Monoclinic MnFeNi4B6 from first principles

This crystal was modelled from FeNi2B3 (C2/m; itself made from NiB by substitution) by replacing 50% of the Fe by Mn in an ordered pattern.

How was it computed?
We optimised the atoms and lattice with plane-wave PBE in Quantum ESPRESSO, keeping the symmetry. For comparison we relaxed it with the machine-learned potential MACE-MPA-0.

Computing times, on virtual CPUs of a shared server
Method | k-points | One run
PBE (Quantum ESPRESSO) | 11×11×3 | 6.9 min on 16 CPUs
MACE-MPA-0 | n/a | under 1 s on 1 CPU
One run is the wall time to compute the 12-atom cell from scratch, at fixed geometry with those k-points, plus any analysis of its bands, orbitals and charges, which differs between methods.

The formation energy's elemental references include antiferromagnetic fcc Mn. Bulk MnFeNi4B6 was computed with parallel spins. At its relaxed geometry under PBE, one antiparallel start ends about 25 meV per magnetic atom higher, and no other order was tried.

What does the calculation predict?
Method | Formation energy (eV/atom) | Spin moment per atom (μB) | Volume per atom (Å³) | Bulk modulus (GPa)
PBE | −0.285 | 0.21 | 8.10 | n/a
MACE-MPA-0 | −0.287 | n/a | 7.94 | 221

It has no band gap in PBE, and the states at the Fermi level are mainly Ni d, Fe d and Mn d.

What is known of its stability?
At 0 K, MACE-MPA-0 finds no imaginary vibration in a supercell of 48 atoms. Its PBE energy of mixing from FeNi2B3 and MnNi2B3 in the C2/m structure is +5 meV/atom.

Where are the atoms?
The crystal is monoclinic (Cm). Its primitive cell in POSCAR format:
MnFeNi4B6
1.0
3.6851 -1.4708 -0.004
3.6851 1.4708 -0.004
-0.0113 0 8.9618
B Mn Fe Ni
6 1 1 4
Direct
0.429 0.429 0.581
0.5714 0.5714 0.4183
0.4323 0.4323 0.9183
0.566 0.566 0.7492
0.4328 0.4328 0.2502
0.567 0.567 0.0826
0.1413 0.1413 0.5846
0.8606 0.8606 0.4149
0.1461 0.1461 0.9149
0.8557 0.8557 0.7522
0.1456 0.1456 0.2498
0.8521 0.8521 0.084